Relaxed structures: W2MoSe6

Biaxial strain was applied to W2MoSe6 in the (0001) plane. Positive strain is tensile. Indices refer to the conventional cell of the ordered crystal (P-6m2). The atoms and the rest of the lattice relaxed, so that the only stress is the imposed one.

W2MoSe6 (P-6m2), unstable to distortion according to a learned potential, relaxed in HSE06+D3 (VASP):
{"group": "P-6m2", "cell": {"a": 3.265, "c": 20.265}, "sites": [["Mo", "1a", 0, 0, 0], ["Se", "2g", 0, 0, 0.2415], ["Se", "2g", 0, 0, 0.4058], ["Se", "2i", "2/3", "1/3", 0.0815], ["W", "2i", "2/3", "1/3", 0.3237]]}

W2MoSe6 (P-6m2), unstable to distortion according to a learned potential, relaxed in rev-vdW-DF2 (VASP):
{"group": "P-6m2", "cell": {"a": 3.302, "c": 20.209}, "sites": [["Mo", "1a", 0, 0, 0], ["Se", "2g", 0, 0, 0.2395], ["Se", "2g", 0, 0, 0.4065], ["Se", "2i", "2/3", "1/3", 0.083], ["W", "2i", "2/3", "1/3", 0.323]]}

W2MoSe6 (P-6m2), -1.5% biaxial strain in the (0001) plane, relaxed in HSE06+D3 (VASP):
{"group": "P-6m2", "cell": {"a": 3.216, "c": 20.371}, "sites": [["Mo", "1a", 0, 0, 0], ["Se", "2g", 0, 0, 0.2412], ["Se", "2g", 0, 0, 0.4064], ["Se", "2i", "2/3", "1/3", 0.0819], ["W", "2i", "2/3", "1/3", 0.3238]]}

W2MoSe6 (P-6m2), -1.5% biaxial strain in the (0001) plane, relaxed in rev-vdW-DF2 (VASP):
{"group": "P-6m2", "cell": {"a": 3.252, "c": 20.339}, "sites": [["Mo", "1a", 0, 0, 0], ["Se", "2g", 0, 0, 0.2393], ["Se", "2g", 0, 0, 0.4071], ["Se", "2i", "2/3", "1/3", 0.0834], ["W", "2i", "2/3", "1/3", 0.3232]]}

W2MoSe6 (P-6m2), -1.5% biaxial strain in the (0001) plane, relaxed in r2SCAN+D3(BJ) (VASP):
{"group": "P-6m2", "cell": {"a": 3.25, "c": 20.267}, "sites": [["Mo", "1a", 0, 0, 0], ["Se", "2g", 0, 0, 0.2407], ["Se", "2g", 0, 0, 0.4069], ["Se", "2i", "2/3", "1/3", 0.0827], ["W", "2i", "2/3", "1/3", 0.3238]]}

W2MoSe6 (P-6m2), -0.75% biaxial strain in the (0001) plane, relaxed in HSE06+D3 (VASP):
{"group": "P-6m2", "cell": {"a": 3.241, "c": 20.316}, "sites": [["Mo", "1a", 0, 0, 0], ["Se", "2g", 0, 0, 0.2414], ["Se", "2g", 0, 0, 0.4061], ["Se", "2i", "2/3", "1/3", 0.0817], ["W", "2i", "2/3", "1/3", 0.3237]]}

W2MoSe6 (P-6m2), -0.75% biaxial strain in the (0001) plane, relaxed in rev-vdW-DF2 (VASP):
{"group": "P-6m2", "cell": {"a": 3.277, "c": 20.274}, "sites": [["Mo", "1a", 0, 0, 0], ["Se", "2g", 0, 0, 0.2394], ["Se", "2g", 0, 0, 0.4068], ["Se", "2i", "2/3", "1/3", 0.0832], ["W", "2i", "2/3", "1/3", 0.3231]]}

W2MoSe6 (P-6m2), -0.75% biaxial strain in the (0001) plane, relaxed in r2SCAN+D3(BJ) (VASP):
{"group": "P-6m2", "cell": {"a": 3.275, "c": 20.209}, "sites": [["Mo", "1a", 0, 0, 0], ["Se", "2g", 0, 0, 0.2408], ["Se", "2g", 0, 0, 0.4066], ["Se", "2i", "2/3", "1/3", 0.0825], ["W", "2i", "2/3", "1/3", 0.3237]]}

W2MoSe6 (P-6m2), +0.75% biaxial strain in the (0001) plane, relaxed in HSE06+D3 (VASP):
{"group": "P-6m2", "cell": {"a": 3.29, "c": 20.208}, "sites": [["Mo", "1a", 0, 0, 0], ["Se", "2g", 0, 0, 0.2416], ["Se", "2g", 0, 0, 0.4054], ["Se", "2i", "2/3", "1/3", 0.0813], ["W", "2i", "2/3", "1/3", 0.3235]]}

W2MoSe6 (P-6m2), +0.75% biaxial strain in the (0001) plane, relaxed in rev-vdW-DF2 (VASP):
{"group": "P-6m2", "cell": {"a": 3.326, "c": 20.146}, "sites": [["Mo", "1a", 0, 0, 0], ["Se", "2g", 0, 0, 0.2396], ["Se", "2g", 0, 0, 0.4062], ["Se", "2i", "2/3", "1/3", 0.0828], ["W", "2i", "2/3", "1/3", 0.3229]]}

W2MoSe6 (P-6m2), +0.75% biaxial strain in the (0001) plane, relaxed in r2SCAN+D3(BJ) (VASP):
{"group": "P-6m2", "cell": {"a": 3.324, "c": 20.096}, "sites": [["Mo", "1a", 0, 0, 0], ["Se", "2g", 0, 0, 0.2409], ["Se", "2g", 0, 0, 0.4058], ["Se", "2i", "2/3", "1/3", 0.0821], ["W", "2i", "2/3", "1/3", 0.3234]]}

W2MoSe6 (P-6m2), +1.5% biaxial strain in the (0001) plane, relaxed in HSE06+D3 (VASP):
{"group": "P-6m2", "cell": {"a": 3.314, "c": 20.156}, "sites": [["Mo", "1a", 0, 0, 0], ["Se", "2g", 0, 0, 0.2418], ["Se", "2g", 0, 0, 0.4052], ["Se", "2i", "2/3", "1/3", 0.0811], ["W", "2i", "2/3", "1/3", 0.3235]]}

W2MoSe6 (P-6m2), +1.5% biaxial strain in the (0001) plane, relaxed in rev-vdW-DF2 (VASP):
{"group": "P-6m2", "cell": {"a": 3.351, "c": 20.088}, "sites": [["Mo", "1a", 0, 0, 0], ["Se", "2g", 0, 0, 0.2396], ["Se", "2g", 0, 0, 0.4058], ["Se", "2i", "2/3", "1/3", 0.0827], ["W", "2i", "2/3", "1/3", 0.3228]]}

W2MoSe6 (P-6m2), +1.5% biaxial strain in the (0001) plane, relaxed in r2SCAN+D3(BJ) (VASP):
{"group": "P-6m2", "cell": {"a": 3.349, "c": 20.039}, "sites": [["Mo", "1a", 0, 0, 0], ["Se", "2g", 0, 0, 0.241], ["Se", "2g", 0, 0, 0.4055], ["Se", "2i", "2/3", "1/3", 0.0819], ["W", "2i", "2/3", "1/3", 0.3233]]}

W2MoSe6 (P-6m2), +1.5% biaxial strain in the (0001) plane, other dimensions held, relaxed in HSE06+D3 (VASP):
{"group": "P-6m2", "cell": {"a": 3.314, "c": 20.257}, "sites": [["Mo", "1a", 0, 0, 0], ["Se", "2g", 0, 0, 0.2421], ["Se", "2g", 0, 0, 0.4047], ["Se", "2i", "2/3", "1/3", 0.0808], ["W", "2i", "2/3", "1/3", 0.3234]]}

W2MoSe6 (P-6m2), +1.5% biaxial strain in the (0001) plane, other dimensions held, relaxed in rev-vdW-DF2 (VASP):
{"group": "P-6m2", "cell": {"a": 3.351, "c": 20.209}, "sites": [["Mo", "1a", 0, 0, 0], ["Se", "2g", 0, 0, 0.24], ["Se", "2g", 0, 0, 0.4052], ["Se", "2i", "2/3", "1/3", 0.0822], ["W", "2i", "2/3", "1/3", 0.3226]]}

W2MoSe6 (P-6m2), +1.5% biaxial strain in the (0001) plane, other dimensions held, relaxed in r2SCAN+D3(BJ) (VASP):
{"group": "P-6m2", "cell": {"a": 3.349, "c": 20.154}, "sites": [["Mo", "1a", 0, 0, 0], ["Se", "2g", 0, 0, 0.2412], ["Se", "2g", 0, 0, 0.4048], ["Se", "2i", "2/3", "1/3", 0.0815], ["W", "2i", "2/3", "1/3", 0.323]]}
